Relaxed structures: CuCrO2

One point defect at a time was put into CuCrO2: Cu-on-Cr antisite; H interstitial. The perfect cell has 32 atoms. Its lattice was held, and the atoms relaxed.

CuCrO2 (C2/m), spin-polarized, relaxed in PBEsol (VASP):
{"group": "C2/m", "cell": {"a": 4.93, "b": 2.958, "c": 5.962, "beta": 105.09}, "sites": [["Cr", "2d", 0, 0.5, 0.5], ["Cu", "2a", 0, 0, 0], ["O", "4i", 0.1034, 0, 0.3195]]}

A neutral Cu-on-Cr antisite in CuCrO2 (C2/m), 32-atom cell, spin-polarized, relaxed in PBEsol (VASP):
{"group": "C2/m", "cell": {"a": 9.861, "b": 11.834, "c": 6.675, "beta": 120.41}, "sites": [["Cr", "2c", 0, 0, 0.5], ["Cr", "4h", 0, 0.2517, 0.5], ["Cr", "8j", 0.2487, 0.1252, 0.4996], ["Cu", "2a", 0, 0, 0], ["Cu", "2b", 0, 0.5, 0], ["Cu", "2d", 0, 0.5, 0.5], ["Cu", "4g", 0, 0.2508, 0], ["Cu", "8j", 0.2474, 0.1282, 0.0004], ["O", "4i", 0.1073, 0, 0.3188], ["O", "4i", 0.1123, 0.5, 0.3196], ["O", "8j", 0.1073, 0.2509, 0.3194], ["O", "8j", 0.1412, 0.125, 0.6806], ["O", "8j", 0.1484, 0.3688, 0.6822]]}

A neutral H interstitial in CuCrO2 (C2/m), 32-atom cell, spin-polarized, relaxed in PBEsol (VASP):
33
Lattice="0 -3.3309 -5.7843 -5.9169 4.9302 0.0409 5.9169 4.9302 0.0409" pbc="T T T"
O -1.486 -0.871 -3.951
O 1.479 -0.864 -3.95
O -2.945 1.618 -3.914
O 0.002 1.599 -3.937
O 2.957 1.599 -3.937
O 1.479 4.025 -3.888
O -1.472 4.059 -3.91
O -0.014 6.548 -3.873
Cr 0 -1.661 -2.915
Cr -1.481 0.804 -2.906
Cr 1.479 0.801 -2.9
Cr -2.958 3.27 -2.874
Cr 0 3.256 -2.871
Cr 2.958 3.256 -2.871
Cr -1.477 5.734 -2.865
Cr 1.479 5.723 -2.875
O -0.022 0.01 -1.887
O -1.482 2.464 -1.839
O 1.479 2.457 -1.833
O -2.936 4.94 -1.846
O 0.003 4.931 -1.831
O 2.956 4.931 -1.831
O -1.476 7.394 -1.798
O 1.479 7.382 -1.827
Cu 0.004 0.029 -0.03
Cu -1.466 2.436 -0.003
Cu 1.479 2.473 0
H -4.438 4.134 -0.01
Cu -0.003 4.944 0.009
Cu 2.962 4.944 0.009
Cu -2.963 4.959 0.011
Cu -1.492 7.367 0.038
Cu 1.479 7.388 0.033
